Crystal record: Ru3Ni2Cu (Pm)

This crystal was derived from Ru3Co2Cu (Pm; itself made from Co by substitution) by replacing Co by Ni.

VASP relaxed the cell in PBE, with PBE PAW potentials (Ni, Cu, Ru_pv), a 500 eV cutoff, Gaussian smearing of 0.1 eV. A copy was also relaxed with the machine-learned potential MACE-MPA-0.

Computing times, on virtual CPUs of a shared server
Method | k-points | One run
PBE (VASP) | 8×14×6 | 3.5 min on 2 CPUs
rSCAN (VASP) | 8×14×6 | 3.4 min on 8 CPUs
MACE-MPA-0 | n/a | under 1 s on 1 CPU
One run is the wall time to compute the 6-atom cell from scratch, at fixed geometry with those k-points, plus any analysis of its bands, orbitals and charges, which differs between methods.

The density of states is a broadened average over interpolated bands, and can be 20% or more from the value at the Fermi level itself. The properties listed below are for a state with no moment on Ni.

Formation energy (eV/atom): PBE gives 0.181, MACE-MPA-0 gives 0.178
Volume per atom (Å³): PBE gives 12.66, MACE-MPA-0 gives 12.70
Bulk modulus (GPa): MACE-MPA-0 gives 235
Density of states at E_F (states/eV per atom): PBE gives 1.34

It has no band gap in PBE, and the states at the Fermi level are mainly Ru d and Ni d.

At 0 K, MACE-MPA-0 finds no imaginary vibration in a supercell of 48 atoms. In PBE it is unstable against its elements.

Monoclinic, Pm (No. 6), with a = 4.497 Å, b = 2.625 Å, c = 6.432 Å, β = 90.0°
Ni 1a (0.997, 0, 0.997), 1b (0.151, 1/2, 0.673)
Cu 1b (0.855, 1/2, 0.325)
Ru 1b (0.487, 1/2, 0.998), 1a (0.657, 0, 0.666), 1a (0.353, 0, 0.342)